Crystal record: MoCoGe (Pnma)

MoCoGe was built from NbCoGe (Pnma) by replacing Nb by Mo.

Method
Structure relaxed by r2SCAN in the program VASP. Relaxed separately: PBEsol (GPAW) and the machine-learned potential SevenNet-l3i5.

Computing times, on virtual CPUs of a shared Intel Xeon server
Method | k-points | One run
r2SCAN (VASP) | 5×9×5 | not given
r2SCAN (GPAW) | 5×9×5 | 4.9 min on 8 CPUs
PBEsol (GPAW) | 5×9×5 | 2.5 min on 6 CPUs
OFR2 (VASP) | 5×9×5 | not given
SevenNet-l3i5 | n/a | under 1 s on 1 CPU
One run is the wall time to compute the 12-atom cell from scratch, at fixed geometry with those k-points, plus any analysis of its bands, orbitals and charges, which differs between methods.

The properties listed below are for a state with no moment on Co. The density of states is a broadened average over interpolated bands, and can be 20% or more from the value at the Fermi level itself.

Structure
{"space_group": "Pnma (No. 62)", "abc_angstrom": [6.126, 3.69, 7.007], "angles": [90, 90, 90], "sites": [["Co", "4c", 0.148, 0.25, 0.4421], ["Ge", "4c", 0.2759, 0.25, 0.1272], ["Mo", "4c", 0.0266, 0.25, 0.8322]]}

Properties
Property | r2SCAN | PBEsol | SevenNet-l3i5
Formation energy (eV/atom) | −0.076 | −0.224 | −0.251
Volume per atom (Å³) | 13.20 | 13.08 | 13.50
Bulk modulus (GPa) | n/a | n/a | 208
Density of states within 0.4 eV of E_F (states/eV per atom) | 0.84 | 0.93 | n/a

It has no band gap in r2SCAN, and the states at the Fermi level are mainly Mo d and Co d.

Stability
At 0 K, SevenNet-l3i5 finds no imaginary vibration in a supercell of 48 atoms.